Relaxed structures: V3Ir

In V3Ir, one Ir atom in 8 was replaced by Sn or Sb. All runs used one cell of 32 atoms, in which the atoms and the lattice relaxed.

V3Ir (Pm-3n), relaxed in HSE12s:
{"group": "Pm-3n", "cell": {"a": 4.72}, "sites": [["Ir", "2a", 0, 0, 0], ["V", "6c", 0, 0.5, 0.25]]}

Sn substituting for Ir in V3Ir (Pm-3n), 1 in 8, relaxed in r2SCAN:
{"group": "Im-3", "cell": {"a": 9.556}, "sites": [["Ir", "6b", 0, 0, 0.5], ["Ir", "8c", 0.25, 0.25, 0.25], ["Sn", "2a", 0, 0, 0], ["V", "24g", 0, 0.2507, 0.3767], ["V", "24g", 0, 0.2556, 0.1289]]}

Sn substituting for Ir in V3Ir (Pm-3n), 1 in 8, relaxed in PBEsol:
{"group": "Im-3", "cell": {"a": 9.501}, "sites": [["Ir", "6b", 0, 0, 0.5], ["Ir", "8c", 0.25, 0.25, 0.25], ["Sn", "2a", 0, 0, 0], ["V", "24g", 0, 0.2507, 0.3764], ["V", "24g", 0, 0.2558, 0.1289]]}

Sn substituting for Ir in V3Ir (Pm-3n), 1 in 8, relaxed in r2SCAN+SOC:
{"group": "Im-3", "cell": {"a": 9.554}, "sites": [["Ir", "6b", 0, 0, 0.5], ["Ir", "8c", 0.25, 0.25, 0.25], ["Sn", "2a", 0, 0, 0], ["V", "24g", 0, 0.2507, 0.3766], ["V", "24g", 0, 0.2557, 0.1288]]}

Sn substituting for Ir in V3Ir (Pm-3n), 1 in 8, relaxed in HSE12s:
{"group": "Im-3", "cell": {"a": 9.487}, "sites": [["Ir", "6b", 0, 0, 0.5], ["Ir", "8c", 0.25, 0.25, 0.25], ["Sn", "2a", 0, 0, 0], ["V", "24g", 0, 0.2509, 0.3769], ["V", "24g", 0, 0.2558, 0.1286]]}

Sn substituting for Ir in V3Ir (Pm-3n), 1 in 8, relaxed in HSE06:
{"group": "Im-3", "cell": {"a": 9.508}, "sites": [["Ir", "6b", 0, 0, 0.5], ["Ir", "8c", 0.25, 0.25, 0.25], ["Sn", "2a", 0, 0, 0], ["V", "24g", 0, 0.251, 0.3771], ["V", "24g", 0, 0.2555, 0.1288]]}

Sb substituting for Ir in V3Ir (Pm-3n), 1 in 8, relaxed in r2SCAN:
{"group": "Im-3", "cell": {"a": 9.552}, "sites": [["Ir", "6b", 0, 0, 0.5], ["Ir", "8c", 0.25, 0.25, 0.25], ["Sb", "2a", 0, 0, 0], ["V", "24g", 0, 0.2508, 0.3771], ["V", "24g", 0, 0.2542, 0.1292]]}

Sb substituting for Ir in V3Ir (Pm-3n), 1 in 8, relaxed in PBEsol:
{"group": "Im-3", "cell": {"a": 9.496}, "sites": [["Ir", "6b", 0, 0, 0.5], ["Ir", "8c", 0.25, 0.25, 0.25], ["Sb", "2a", 0, 0, 0], ["V", "24g", 0, 0.2507, 0.3768], ["V", "24g", 0, 0.2544, 0.1291]]}

Sb substituting for Ir in V3Ir (Pm-3n), 1 in 8, relaxed in r2SCAN+SOC:
{"group": "Im-3", "cell": {"a": 9.55}, "sites": [["Ir", "6b", 0, 0, 0.5], ["Ir", "8c", 0.25, 0.25, 0.25], ["Sb", "2a", 0, 0, 0], ["V", "24g", 0, 0.2508, 0.377], ["V", "24g", 0, 0.2544, 0.1291]]}

Sb substituting for Ir in V3Ir (Pm-3n), 1 in 8, relaxed in HSE12s:
{"group": "Im-3", "cell": {"a": 9.481}, "sites": [["Ir", "6b", 0, 0, 0.5], ["Ir", "8c", 0.25, 0.25, 0.25], ["Sb", "2a", 0, 0, 0], ["V", "24g", 0, 0.2512, 0.3774], ["V", "24g", 0, 0.2545, 0.1291]]}

Sb substituting for Ir in V3Ir (Pm-3n), 1 in 8, relaxed in HSE06:
{"group": "Im-3", "cell": {"a": 9.503}, "sites": [["Ir", "6b", 0, 0, 0.5], ["Ir", "8c", 0.25, 0.25, 0.25], ["Sb", "2a", 0, 0, 0], ["V", "24g", 0, 0.2512, 0.3777], ["V", "24g", 0, 0.2538, 0.1292]]}
